PdAsO4 (I41md)

The starting structure is a calculated one from the Open Quantum Materials Database.

The geometry is from r2SCAN (our DFT code, 500 eV cutoff) under symmetry constraints. Single-point runs followed with the hybrid HSE06 (our DFT code). Values from PBEsol (our DFT code) and the machine-learned potential SevenNet-0 follow a separate relaxation.

Computing times, on virtual CPUs of a shared AMD EPYC server
Method | k-points | One run
r2SCAN (our DFT code) | 7×7×7 | 72 s on 1 CPU
r2SCAN (VASP) | 7×7×7 | not given
PBEsol (our DFT code) | 7×7×7 | 47 s on 1 CPU
TASK (VASP) | 7×7×7 | not given
r2SCAN+D3(BJ)-ATM (our DFT code) | 7×7×7 | 45 s on 1 CPU
HSE06 (our DFT code) | 7×7×7 | 77 s on 8 CPUs
HSEsol (our DFT code) | 7×7×7 | 84 s on 8 CPUs
SevenNet-0 | n/a | under 1 s on 1 CPU
PBEsol+DMFT (w2dynamics) | 8×8×8 | not given
One run is the wall time to compute the 12-atom cell from scratch, at fixed geometry with those k-points, plus any analysis of its bands, orbitals and charges, which differs between methods. DMFT's k-points and times are for primitive cells, which can have fewer atoms, and one run covers its bands and all the iterations of its loop.

HSE06 tends to make a metal's bands too wide and its moments too large, so a GGA is often nearer to measurement. The density of states is a broadened average over interpolated bands, and can be 20% or more from the value at the Fermi level itself.

Formation energy (eV/atom): r2SCAN gives −0.826, PBEsol gives −0.819, SevenNet-0 gives −0.770
Volume per atom (Å³): r2SCAN gives 10.52, PBEsol gives 10.52, SevenNet-0 gives 10.76
Bulk modulus (GPa): PBEsol gives 178, SevenNet-0 gives 158
Density of states within 0.4 eV of E_F (states/eV per atom): r2SCAN gives 0.33, HSE06 gives 0.27, PBEsol gives 0.33
Shear modulus (GPa): PBEsol gives 49, SevenNet-0 gives 53
Debye temperature from elasticity (K): PBEsol gives 421, SevenNet-0 gives 441
Highest phonon at Γ (cm⁻¹): PBEsol gives 678, SevenNet-0 gives 632

It has no band gap in r2SCAN, and the states at the Fermi level are mainly Pd d and O p. It has none in HSE06 or HSEsol either. Dynamical mean-field theory (PBEsol+DMFT in w2dynamics; U = 5.2 eV and J = 0.7 eV on Pd d; a static U of 2 eV on As p and 8 eV on O p) describes the paramagnet at 600 K. Such results depend on U and J, and some true Mott insulators stay metals. The paramagnet is a metal whose quasiparticles are damped, so its mass enhancement is rough. It has a mass enhancement of 1.7 and no large unscreened d moment.

At 0 K, PBEsol finds no imaginary vibration at the zone centre.

data_PdAsO4
_symmetry_space_group_name_H-M 'I41md'
_symmetry_Int_Tables_number 109
_cell_length_a 6.506
_cell_length_b 6.506
_cell_length_c 5.964
_cell_angle_alpha 90
_cell_angle_beta 90
_cell_angle_gamma 90
loop_
_atom_site_label
_atom_site_fract_x
_atom_site_fract_y
_atom_site_fract_z
O1 0.1863 0 0.7338
O2 0.1877 0 0.2778
As1 0 0 0.5098
Pd1 0 0 0.9986